Relaxed structures: Pt3AuZn2

One point defect at a time was put into Pt3AuZn2: Pt vacancy (next to 4 Pt and 8 Zn); Pt vacancy (next to 4 Au, 4 Pt and 4 Zn); O interstitial. The perfect cell has 24 atoms. Its lattice was held, and the atoms relaxed.

Pt3AuZn2 (P4/mmm), relaxed in PBEsol:
{"group": "P4/mmm", "cell": {"a": 2.846, "c": 10.834}, "sites": [["Au", "1d", 0.5, 0.5, 0.5], ["Pt", "1a", 0, 0, 0], ["Pt", "2g", 0, 0, 0.3137], ["Zn", "2h", 0.5, 0.5, 0.1597]]}

Pt3AuZn2 (P4/mmm), relaxed in r2SCAN+rVV10:
{"group": "P4/mmm", "cell": {"a": 2.849, "c": 10.857}, "sites": [["Au", "1d", 0.5, 0.5, 0.5], ["Pt", "1a", 0, 0, 0], ["Pt", "2g", 0, 0, 0.3124], ["Zn", "2h", 0.5, 0.5, 0.1594]]}

A neutral Pt vacancy (next to 4 Pt and 8 Zn) in Pt3AuZn2 (P4/mmm), 24-atom cell, relaxed in r2SCAN:
{"group": "I4/mmm", "cell": {"a": 5.719, "c": 21.848}, "sites": [["Au", "8f", 0.25, 0.25, 0.25], ["Pt", "2b", 0, 0, 0.5], ["Pt", "4c", 0, 0.5, 0], ["Pt", "4e", 0, 0, 0.1524], ["Pt", "4e", 0, 0, 0.3435], ["Pt", "8g", 0, 0.5, 0.1548], ["Zn", "16m", 0.2493, 0.2493, 0.0782]]}

A neutral Pt vacancy (next to 4 Pt and 8 Zn) in Pt3AuZn2 (P4/mmm), 24-atom cell, relaxed in PBEsol:
{"group": "I4/mmm", "cell": {"a": 5.692, "c": 21.669}, "sites": [["Au", "8f", 0.25, 0.25, 0.25], ["Pt", "2b", 0, 0, 0.5], ["Pt", "4c", 0, 0.5, 0], ["Pt", "4e", 0, 0, 0.1542], ["Pt", "4e", 0, 0, 0.3433], ["Pt", "8g", 0, 0.5, 0.1556], ["Zn", "16m", 0.248, 0.248, 0.0782]]}

A neutral Pt vacancy (next to 4 Pt and 8 Zn) in Pt3AuZn2 (P4/mmm), 24-atom cell, relaxed in r2SCAN+rVV10:
{"group": "I4/mmm", "cell": {"a": 5.699, "c": 21.715}, "sites": [["Au", "8f", 0.25, 0.25, 0.25], ["Pt", "2b", 0, 0, 0.5], ["Pt", "4c", 0, 0.5, 0], ["Pt", "4e", 0, 0, 0.153], ["Pt", "4e", 0, 0, 0.3437], ["Pt", "8g", 0, 0.5, 0.1549], ["Zn", "16m", 0.2485, 0.2485, 0.078]]}

A neutral Pt vacancy (next to 4 Au, 4 Pt and 4 Zn) in Pt3AuZn2 (P4/mmm), 24-atom cell, relaxed in r2SCAN:
{"group": "I4mm", "cell": {"a": 5.719, "c": 21.848}, "sites": [["Au", "8c", 0.2477, 0.2477, 0.2474], ["Pt", "2a", 0, 0, 0.0027], ["Pt", "2a", 0, 0, 0.3417], ["Pt", "2a", 0, 0, 0.4997], ["Pt", "2a", 0, 0, 0.6561], ["Pt", "2a", 0, 0, 0.8454], ["Pt", "4b", 0, 0.5, 0.0019], ["Pt", "4b", 0, 0.5, 0.1552], ["Pt", "4b", 0, 0.5, 0.3426], ["Zn", "8c", 0.2469, 0.2469, 0.0817], ["Zn", "8c", 0.2491, 0.2491, 0.4204]]}

A neutral Pt vacancy (next to 4 Au, 4 Pt and 4 Zn) in Pt3AuZn2 (P4/mmm), 24-atom cell, relaxed in PBEsol:
{"group": "I4mm", "cell": {"a": 5.692, "c": 21.669}, "sites": [["Au", "8c", 0.2477, 0.2477, 0.2475], ["Pt", "2a", 0, 0, 0.0019], ["Pt", "2a", 0, 0, 0.341], ["Pt", "2a", 0, 0, 0.5004], ["Pt", "2a", 0, 0, 0.6565], ["Pt", "2a", 0, 0, 0.8443], ["Pt", "4b", 0, 0.5, 0.002], ["Pt", "4b", 0, 0.5, 0.1562], ["Pt", "4b", 0, 0.5, 0.3418], ["Zn", "8c", 0.2457, 0.2457, 0.082], ["Zn", "8c", 0.2488, 0.2488, 0.4202]]}

A neutral Pt vacancy (next to 4 Au, 4 Pt and 4 Zn) in Pt3AuZn2 (P4/mmm), 24-atom cell, relaxed in r2SCAN+rVV10:
{"group": "I4mm", "cell": {"a": 5.699, "c": 21.715}, "sites": [["Au", "8c", 0.2475, 0.2475, 0.2473], ["Pt", "2a", 0, 0, 0.0023], ["Pt", "2a", 0, 0, 0.3416], ["Pt", "2a", 0, 0, 0.5002], ["Pt", "2a", 0, 0, 0.656], ["Pt", "2a", 0, 0, 0.8451], ["Pt", "4b", 0, 0.5, 0.0019], ["Pt", "4b", 0, 0.5, 0.1554], ["Pt", "4b", 0, 0.5, 0.3425], ["Zn", "8c", 0.2459, 0.2459, 0.0818], ["Zn", "8c", 0.2489, 0.2489, 0.4204]]}

A neutral O interstitial in Pt3AuZn2 (P4/mmm), 24-atom cell, relaxed in r2SCAN:
{"group": "Imm2", "cell": {"a": 5.719, "b": 5.719, "c": 21.848}, "sites": [["Au", "4c", 0.2255, 0.5, 0.2632], ["Au", "4c", 0.2494, 0.5, 0.7504], ["O", "2a", 0, 0, 0.7008], ["Pt", "4d", 0, 0.2415, 0.3509], ["Pt", "4d", 0, 0.2491, 0.1573], ["Pt", "4d", 0, 0.2494, 0.5004], ["Pt", "4d", 0, 0.2519, 0.9991], ["Pt", "4d", 0, 0.2552, 0.8469], ["Pt", "4d", 0, 0.2785, 0.6469], ["Zn", "4c", 0.233, 0, 0.0754], ["Zn", "4c", 0.2425, 0.5, 0.079], ["Zn", "4c", 0.2476, 0.5, 0.9236], ["Zn", "4c", 0.2483, 0, 0.9219]]}

A neutral O interstitial in Pt3AuZn2 (P4/mmm), 24-atom cell, relaxed in PBEsol:
{"group": "Imm2", "cell": {"a": 5.692, "b": 5.692, "c": 21.669}, "sites": [["Au", "4c", 0.2257, 0.5, 0.2627], ["Au", "4c", 0.2486, 0.5, 0.7505], ["O", "2a", 0, 0, 0.7008], ["Pt", "4d", 0, 0.2409, 0.3502], ["Pt", "4d", 0, 0.2496, 0.1588], ["Pt", "4d", 0, 0.2497, 0.501], ["Pt", "4d", 0, 0.2519, 0.9987], ["Pt", "4d", 0, 0.2547, 0.846], ["Pt", "4d", 0, 0.2785, 0.6471], ["Zn", "4c", 0.2307, 0, 0.0757], ["Zn", "4c", 0.2409, 0.5, 0.0792], ["Zn", "4c", 0.2482, 0.5, 0.9234], ["Zn", "4c", 0.2493, 0, 0.9217]]}

A neutral O interstitial in Pt3AuZn2 (P4/mmm), 24-atom cell, relaxed in r2SCAN+rVV10:
{"group": "Imm2", "cell": {"a": 5.699, "b": 5.699, "c": 21.715}, "sites": [["Au", "4c", 0.2254, 0, 0.263], ["Au", "4c", 0.249, 0, 0.7504], ["O", "2b", 0, 0.5, 0.7008], ["Pt", "4d", 0, 0.2214, 0.6468], ["Pt", "4d", 0, 0.245, 0.8467], ["Pt", "4d", 0, 0.2481, 0.9989], ["Pt", "4d", 0, 0.2505, 0.5006], ["Pt", "4d", 0, 0.2507, 0.1577], ["Pt", "4d", 0, 0.2587, 0.3508], ["Zn", "4c", 0.232, 0.5, 0.0754], ["Zn", "4c", 0.242, 0, 0.0791], ["Zn", "4c", 0.2478, 0, 0.9236], ["Zn", "4c", 0.2486, 0.5, 0.9219]]}
